Relaxed structures: HfTe3

In HfTe3, one Te atom in 24 (site 1 of 3) was replaced by S or I. All runs used one cell of 32 atoms, in which the atoms and the lattice relaxed.

S substituting for Te (site 1 of 3) in HfTe3 (P21/m), 1 in 24, relaxed in r2SCAN+D3(BJ):
32
Lattice="5.8489 7.7997 0.0174 5.8489 -7.7997 0.0174 -4.4799 0 -10.1195" pbc="T T T"
Te 0.725 -2.916 -8.377
Te 3.569 -2.918 -8.4
Te -2.28 0.968 -8.418
Te 0.724 0.972 -8.377
Te 3.564 0.969 -8.422
Te 6.574 0.967 -8.36
Te 0.724 4.877 -8.377
Te 3.564 4.881 -8.422
Hf 2.15 -4.875 -6.739
Hf 2.153 -0.969 -6.716
Hf 2.154 2.925 -6.74
Hf 2.153 6.819 -6.716
Te -0.775 -0.984 -5.561
Te 5.045 2.925 -5.58
Te 5.064 -4.875 -5.535
Te 5.074 -0.966 -5.543
Te 2.152 -2.941 -4.518
Te 2.154 0.992 -4.511
Te 8.001 0.991 -4.501
Te 2.154 4.858 -4.511
Hf 5.079 1.009 -3.357
Hf 5.079 4.841 -3.357
Hf 5.061 -6.847 -3.347
Hf 5.061 -2.902 -3.347
S 6.272 2.925 -2.097
Te 6.433 -4.875 -1.701
Te 0.648 -1.029 -1.706
Te 3.657 -0.958 -1.664
Te 6.496 -0.921 -1.688
Te 3.671 -4.875 -1.642
Te 9.506 -0.992 -1.646
Te 3.882 2.925 -1.486

S substituting for Te (site 1 of 3) in HfTe3 (P21/m), 1 in 24, relaxed in rVV10:
32
Lattice="5.963 7.8831 0.0261 5.963 -7.8831 0.0261 -4.5822 0 -10.2121" pbc="T T T"
Te 0.736 -2.948 -8.455
Te 3.636 -2.946 -8.491
Te -2.327 0.976 -8.517
Te 0.735 0.984 -8.463
Te 3.631 0.981 -8.522
Te 0.735 4.928 -8.463
Te 3.631 4.931 -8.522
Te 6.699 0.977 -8.429
Hf 2.193 -4.927 -6.804
Hf 2.193 -0.976 -6.781
Hf 2.196 2.956 -6.809
Hf 2.193 6.888 -6.781
Te 5.16 -4.927 -5.581
Te -0.795 -0.996 -5.608
Te 5.168 -0.974 -5.581
Te 5.14 2.956 -5.626
Te 2.191 -2.971 -4.548
Te 2.193 1.006 -4.538
Te 8.154 1 -4.522
Te 2.193 4.906 -4.538
Hf 5.18 1.031 -3.35
Hf 5.18 4.881 -3.35
Hf 5.149 -6.915 -3.346
Hf 5.149 -2.939 -3.346
S 6.404 2.956 -2.085
Te 3.669 -4.927 -1.671
Te 6.55 -4.927 -1.679
Te 0.659 -1.035 -1.703
Te 6.622 -0.935 -1.676
Te 3.72 -0.967 -1.645
Te 9.683 -1.004 -1.619
Te 3.884 2.956 -1.505

I substituting for Te (site 1 of 3) in HfTe3 (P21/m), 1 in 24, relaxed in r2SCAN+D3(BJ):
32
Lattice="5.8843 7.8342 -0.0029 5.8843 -7.8342 -0.0029 -4.4736 0 -10.1019" pbc="T T T"
Te 0.739 -2.941 -8.387
Te 3.595 -2.939 -8.431
Te -2.289 0.98 -8.428
Te 0.737 0.977 -8.381
Te 3.598 0.979 -8.408
Te 6.623 0.983 -8.39
Te 0.737 4.899 -8.381
Te 3.598 4.896 -8.408
Hf 2.183 -4.896 -6.751
Hf 2.174 -0.988 -6.747
Hf 2.171 2.938 -6.74
Hf 2.174 6.864 -6.747
Te 5.112 -4.896 -5.556
Te -0.782 -0.974 -5.563
Te 5.103 -0.984 -5.566
Te 5.129 2.938 -5.54
Te 2.176 0.969 -4.553
Te 2.176 4.907 -4.553
Te 2.178 -2.943 -4.547
Te 8.062 0.985 -4.549
Hf 5.13 -6.857 -3.361
Hf 5.13 -2.936 -3.361
Hf 5.084 0.945 -3.387
Hf 5.084 4.931 -3.387
Te 6.602 -4.896 -1.745
Te 0.655 -1 -1.712
Te 3.683 -0.991 -1.693
Te 6.539 -0.958 -1.715
Te 9.567 -0.968 -1.696
Te 3.665 2.938 -1.723
I 6.611 2.938 -1.676
Te 3.78 -4.896 -1.639

I substituting for Te (site 1 of 3) in HfTe3 (P21/m), 1 in 24, relaxed in rVV10:
32
Lattice="6.0223 7.9165 0.0028 6.0223 -7.9165 0.0028 -4.5883 0 -10.1904" pbc="T T T"
Te 0.757 -2.973 -8.471
Te 3.676 -2.97 -8.522
Te -2.346 0.991 -8.525
Te 0.756 0.988 -8.464
Te 3.678 0.99 -8.496
Te 6.78 0.994 -8.468
Te 0.756 4.949 -8.464
Te 3.678 4.947 -8.496
Hf 2.235 -4.948 -6.817
Hf 2.225 -0.999 -6.815
Hf 2.22 2.969 -6.806
Hf 2.225 6.936 -6.815
Te 5.227 -4.948 -5.603
Te -0.806 -0.986 -5.614
Te 5.216 -0.993 -5.611
Te 5.247 2.969 -5.589
Te 2.228 -2.972 -4.579
Te 2.222 0.978 -4.582
Te 8.25 0.993 -4.576
Te 2.222 4.959 -4.582
Hf 5.244 -6.925 -3.367
Hf 5.244 -2.971 -3.367
Hf 5.192 0.962 -3.393
Hf 5.192 4.976 -3.393
Te 6.746 -4.948 -1.729
Te 0.658 -1.014 -1.711
Te 3.765 -1.003 -1.679
Te 6.68 -0.965 -1.708
Te 9.787 -0.976 -1.676
Te 3.728 2.969 -1.723
I 6.761 2.969 -1.68
Te 3.858 -4.948 -1.633
